Relaxed structures: TaIr

In TaIr, one Ir atom in 12 (site 1 of 2) was replaced by Mg, Ti or Ge. All runs used one cell of 24 atoms, in which the atoms and the lattice relaxed.

TaIr (Pmma), relaxed in OFR2 (VASP):
{"group": "Pmma", "cell": {"a": 13.728, "b": 2.852, "c": 4.816}, "sites": [["Ir", "2f", 0.25, 0.5, 0.5423], ["Ir", "4j", 0.082, 0.5, 0.1762], ["Ta", "2e", 0.25, 0, 0.052], ["Ta", "4i", 0.0854, 0, 0.6746]]}

TaIr (Pmma), relaxed in r2SCAN+D3(BJ)-ATM (our DFT code):
{"group": "Pmma", "cell": {"a": 13.751, "b": 2.857, "c": 4.818}, "sites": [["Ir", "2f", 0.25, 0.5, 0.5443], ["Ir", "4j", 0.082, 0.5, 0.1773], ["Ta", "2e", 0.25, 0, 0.0551], ["Ta", "4i", 0.0856, 0, 0.6757]]}

Mg substituting for Ir (site 1 of 2) in TaIr (Pmma), 1 in 12, relaxed in r2SCAN (our DFT code):
{"group": "Amm2", "cell": {"a": 13.82, "b": 5.737, "c": 9.668}, "sites": [["Ir", "2a", 0, 0, 0.524], ["Ir", "2b", 0.5, 0, 0.4807], ["Ir", "2b", 0.5, 0, 0.9826], ["Ir", "4c", 0.1627, 0, 0.3322], ["Ir", "4c", 0.167, 0, 0.8419], ["Ir", "4c", 0.3335, 0, 0.1643], ["Ir", "4c", 0.334, 0, 0.664], ["Mg", "2a", 0, 0, 0.0171], ["Ta", "4d", 0, 0.2457, 0.7723], ["Ta", "4e", 0.5, 0.2499, 0.7269], ["Ta", "8f", 0.1718, 0.2439, 0.586], ["Ta", "8f", 0.3361, 0.249, 0.4121]]}

Mg substituting for Ir (site 1 of 2) in TaIr (Pmma), 1 in 12, relaxed in PBEsol (our DFT code):
{"group": "Amm2", "cell": {"a": 13.751, "b": 5.699, "c": 9.641}, "sites": [["Ir", "2a", 0, 0, 0.5213], ["Ir", "2b", 0.5, 0, 0.4829], ["Ir", "2b", 0.5, 0, 0.9844], ["Ir", "4c", 0.1632, 0, 0.3331], ["Ir", "4c", 0.1672, 0, 0.8407], ["Ir", "4c", 0.3336, 0, 0.1649], ["Ir", "4c", 0.334, 0, 0.6644], ["Mg", "2a", 0, 0, 0.0129], ["Ta", "4d", 0, 0.2464, 0.7681], ["Ta", "4e", 0.5, 0.2499, 0.7301], ["Ta", "8f", 0.1717, 0.2445, 0.586], ["Ta", "8f", 0.3357, 0.2492, 0.413]]}

Mg substituting for Ir (site 1 of 2) in TaIr (Pmma), 1 in 12, relaxed in OFR2 (VASP):
{"group": "Amm2", "cell": {"a": 13.777, "b": 5.711, "c": 9.65}, "sites": [["Ir", "2a", 0, 0, 0.5222], ["Ir", "2b", 0.5, 0, 0.4819], ["Ir", "2b", 0.5, 0, 0.9836], ["Ir", "4c", 0.163, 0, 0.3327], ["Ir", "4c", 0.1669, 0, 0.8414], ["Ir", "4c", 0.3336, 0, 0.1649], ["Ir", "4c", 0.3339, 0, 0.6644], ["Mg", "2a", 0, 0, 0.0143], ["Ta", "4d", 0, 0.2464, 0.7694], ["Ta", "4e", 0.5, 0.2499, 0.7288], ["Ta", "8f", 0.1716, 0.2443, 0.5859], ["Ta", "8f", 0.3358, 0.2492, 0.4128]]}

Mg substituting for Ir (site 1 of 2) in TaIr (Pmma), 1 in 12, relaxed in r2SCAN+D3(BJ)-ATM (our DFT code):
{"group": "Amm2", "cell": {"a": 13.796, "b": 5.725, "c": 9.652}, "sites": [["Ir", "2a", 0, 0, 0.5236], ["Ir", "2b", 0.5, 0, 0.481], ["Ir", "2b", 0.5, 0, 0.9828], ["Ir", "4c", 0.1628, 0, 0.3322], ["Ir", "4c", 0.167, 0, 0.8417], ["Ir", "4c", 0.3335, 0, 0.1643], ["Ir", "4c", 0.3339, 0, 0.6641], ["Mg", "2a", 0, 0, 0.0167], ["Ta", "4d", 0, 0.2458, 0.7719], ["Ta", "4e", 0.5, 0.2499, 0.7273], ["Ta", "8f", 0.1716, 0.244, 0.5859], ["Ta", "8f", 0.336, 0.249, 0.4123]]}

Mg substituting for Ir (site 1 of 2) in TaIr (Pmma), 1 in 12, relaxed in HSE06 (our DFT code):
{"group": "Amm2", "cell": {"a": 13.785, "b": 5.736, "c": 9.646}, "sites": [["Ir", "2a", 0, 0, 0.5262], ["Ir", "2b", 0.5, 0, 0.4809], ["Ir", "2b", 0.5, 0, 0.9838], ["Ir", "4c", 0.1617, 0, 0.3304], ["Ir", "4c", 0.1674, 0, 0.842], ["Ir", "4c", 0.3329, 0, 0.1637], ["Ir", "4c", 0.3337, 0, 0.6637], ["Mg", "2a", 0, 0, 0.0208], ["Ta", "4d", 0, 0.2446, 0.7761], ["Ta", "4e", 0.5, 0.2497, 0.7255], ["Ta", "8f", 0.1722, 0.2429, 0.5852], ["Ta", "8f", 0.3373, 0.2488, 0.4112]]}

Ti substituting for Ir (site 1 of 2) in TaIr (Pmma), 1 in 12, relaxed in r2SCAN (our DFT code):
{"group": "Amm2", "cell": {"a": 13.826, "b": 5.79, "c": 9.587}, "sites": [["Ir", "2a", 0, 0, 0.5296], ["Ir", "2b", 0.5, 0, 0.4745], ["Ir", "2b", 0.5, 0, 0.976], ["Ir", "4c", 0.1623, 0, 0.3278], ["Ir", "4c", 0.1683, 0, 0.8396], ["Ir", "4c", 0.3321, 0, 0.1572], ["Ir", "4c", 0.3331, 0, 0.6584], ["Ta", "4d", 0, 0.2396, 0.7988], ["Ta", "4e", 0.5, 0.2498, 0.2194], ["Ta", "8f", 0.1701, 0.2436, 0.5843], ["Ta", "8f", 0.3369, 0.2484, 0.4059], ["Ti", "2a", 0, 0, 0.0563]]}

Ti substituting for Ir (site 1 of 2) in TaIr (Pmma), 1 in 12, relaxed in PBEsol (our DFT code):
{"group": "Amm2", "cell": {"a": 13.757, "b": 5.751, "c": 9.557}, "sites": [["Ir", "2a", 0, 0, 0.5281], ["Ir", "2b", 0.5, 0, 0.4764], ["Ir", "2b", 0.5, 0, 0.9775], ["Ir", "4c", 0.1631, 0, 0.3285], ["Ir", "4c", 0.1685, 0, 0.8385], ["Ir", "4c", 0.3324, 0, 0.158], ["Ir", "4c", 0.333, 0, 0.6588], ["Ta", "4d", 0, 0.2399, 0.7953], ["Ta", "4e", 0.5, 0.2498, 0.2221], ["Ta", "8f", 0.1699, 0.244, 0.5836], ["Ta", "8f", 0.3366, 0.2486, 0.407], ["Ti", "2a", 0, 0, 0.0528]]}

Ti substituting for Ir (site 1 of 2) in TaIr (Pmma), 1 in 12, relaxed in OFR2 (VASP):
{"group": "Amm2", "cell": {"a": 13.79, "b": 5.763, "c": 9.569}, "sites": [["Ir", "2a", 0, 0, 0.5288], ["Ir", "2b", 0.5, 0, 0.4756], ["Ir", "2b", 0.5, 0, 0.9768], ["Ir", "4c", 0.1628, 0, 0.3283], ["Ir", "4c", 0.1683, 0, 0.8391], ["Ir", "4c", 0.3323, 0, 0.1577], ["Ir", "4c", 0.333, 0, 0.6587], ["Ta", "4d", 0, 0.2399, 0.7967], ["Ta", "4e", 0.5, 0.2498, 0.2209], ["Ta", "8f", 0.1701, 0.2439, 0.584], ["Ta", "8f", 0.3369, 0.2485, 0.4065], ["Ti", "2a", 0, 0, 0.0541]]}

Ti substituting for Ir (site 1 of 2) in TaIr (Pmma), 1 in 12, relaxed in r2SCAN+D3(BJ)-ATM (our DFT code):
{"group": "Amm2", "cell": {"a": 13.803, "b": 5.778, "c": 9.571}, "sites": [["Ir", "2a", 0, 0, 0.5297], ["Ir", "2b", 0.5, 0, 0.4747], ["Ir", "2b", 0.5, 0, 0.976], ["Ir", "4c", 0.1624, 0, 0.3279], ["Ir", "4c", 0.1683, 0, 0.8396], ["Ir", "4c", 0.3321, 0, 0.1572], ["Ir", "4c", 0.333, 0, 0.6584], ["Ta", "4d", 0, 0.2396, 0.7985], ["Ta", "4e", 0.5, 0.2497, 0.2196], ["Ta", "8f", 0.17, 0.2436, 0.5843], ["Ta", "8f", 0.3369, 0.2484, 0.406], ["Ti", "2a", 0, 0, 0.0561]]}

Ti substituting for Ir (site 1 of 2) in TaIr (Pmma), 1 in 12, relaxed in HSE06 (our DFT code):
{"group": "Amm2", "cell": {"a": 13.785, "b": 5.787, "c": 9.572}, "sites": [["Ir", "2a", 0, 0, 0.5285], ["Ir", "2b", 0.5, 0, 0.4751], ["Ir", "2b", 0.5, 0, 0.9773], ["Ir", "4c", 0.1617, 0, 0.3268], ["Ir", "4c", 0.168, 0, 0.8392], ["Ir", "4c", 0.3315, 0, 0.1571], ["Ir", "4c", 0.3329, 0, 0.6589], ["Ta", "4d", 0, 0.2393, 0.8004], ["Ta", "4e", 0.5, 0.2499, 0.2184], ["Ta", "8f", 0.1701, 0.2433, 0.5841], ["Ta", "8f", 0.3377, 0.2483, 0.4057], ["Ti", "2a", 0, 0, 0.0583]]}

Ge substituting for Ir (site 1 of 2) in TaIr (Pmma), 1 in 12, relaxed in r2SCAN (our DFT code):
{"group": "Amm2", "cell": {"a": 13.798, "b": 5.71, "c": 9.658}, "sites": [["Ge", "2a", 0, 0, 0.007], ["Ir", "2a", 0, 0, 0.5108], ["Ir", "2b", 0.5, 0, 0.4839], ["Ir", "2b", 0.5, 0, 0.9829], ["Ir", "4c", 0.1652, 0, 0.3339], ["Ir", "4c", 0.1657, 0, 0.8413], ["Ir", "4c", 0.3324, 0, 0.6683], ["Ir", "4c", 0.3345, 0, 0.1671], ["Ta", "4d", 0, 0.2499, 0.2604], ["Ta", "4e", 0.5, 0.25, 0.2287], ["Ta", "8f", 0.1693, 0.2459, 0.587], ["Ta", "8f", 0.3343, 0.2491, 0.4171]]}

Ge substituting for Ir (site 1 of 2) in TaIr (Pmma), 1 in 12, relaxed in PBEsol (our DFT code):
{"group": "Amm2", "cell": {"a": 13.731, "b": 5.678, "c": 9.626}, "sites": [["Ge", "2a", 0, 0, 0.0062], ["Ir", "2a", 0, 0, 0.5101], ["Ir", "2b", 0.5, 0, 0.4857], ["Ir", "2b", 0.5, 0, 0.9848], ["Ir", "4c", 0.1651, 0, 0.334], ["Ir", "4c", 0.1656, 0, 0.8404], ["Ir", "4c", 0.3323, 0, 0.6679], ["Ir", "4c", 0.3343, 0, 0.1669], ["Ta", "4d", 0, 0.2499, 0.7594], ["Ta", "4e", 0.5, 0.25, 0.2315], ["Ta", "8f", 0.1696, 0.2461, 0.5865], ["Ta", "8f", 0.3344, 0.2492, 0.4168]]}

Ge substituting for Ir (site 1 of 2) in TaIr (Pmma), 1 in 12, relaxed in OFR2 (VASP):
{"group": "Amm2", "cell": {"a": 13.756, "b": 5.689, "c": 9.637}, "sites": [["Ge", "2a", 0, 0, 0.0063], ["Ir", "2a", 0, 0, 0.5102], ["Ir", "2b", 0.5, 0, 0.4847], ["Ir", "2b", 0.5, 0, 0.9839], ["Ir", "4c", 0.1652, 0, 0.334], ["Ir", "4c", 0.1655, 0, 0.8408], ["Ir", "4c", 0.3324, 0, 0.6683], ["Ir", "4c", 0.3344, 0, 0.1671], ["Ta", "4d", 0, 0.2499, 0.2595], ["Ta", "4e", 0.5, 0.25, 0.2304], ["Ta", "8f", 0.1695, 0.246, 0.5867], ["Ta", "8f", 0.3343, 0.2492, 0.417]]}

Ge substituting for Ir (site 1 of 2) in TaIr (Pmma), 1 in 12, relaxed in r2SCAN+D3(BJ)-ATM (our DFT code):
{"group": "Amm2", "cell": {"a": 13.773, "b": 5.699, "c": 9.642}, "sites": [["Ge", "2a", 0, 0, 0.0068], ["Ir", "2a", 0, 0, 0.5105], ["Ir", "2b", 0.5, 0, 0.484], ["Ir", "2b", 0.5, 0, 0.9832], ["Ir", "4c", 0.1653, 0, 0.334], ["Ir", "4c", 0.1656, 0, 0.8411], ["Ir", "4c", 0.3324, 0, 0.6683], ["Ir", "4c", 0.3344, 0, 0.167], ["Ta", "4d", 0, 0.2499, 0.2601], ["Ta", "4e", 0.5, 0.2499, 0.2291], ["Ta", "8f", 0.1692, 0.2459, 0.5869], ["Ta", "8f", 0.3342, 0.2491, 0.4171]]}

Ge substituting for Ir (site 1 of 2) in TaIr (Pmma), 1 in 12, relaxed in HSE06 (our DFT code):
{"group": "Amm2", "cell": {"a": 13.764, "b": 5.699, "c": 9.643}, "sites": [["Ge", "2a", 0, 0, 0.0059], ["Ir", "2a", 0, 0, 0.5099], ["Ir", "2b", 0.5, 0, 0.4841], ["Ir", "2b", 0.5, 0, 0.9837], ["Ir", "4c", 0.1652, 0, 0.3334], ["Ir", "4c", 0.1657, 0, 0.8417], ["Ir", "4c", 0.3326, 0, 0.6689], ["Ir", "4c", 0.3346, 0, 0.1675], ["Ta", "4d", 0, 0.2496, 0.2601], ["Ta", "4e", 0.5, 0.2499, 0.7272], ["Ta", "8f", 0.1692, 0.2454, 0.5871], ["Ta", "8f", 0.3345, 0.249, 0.4176]]}
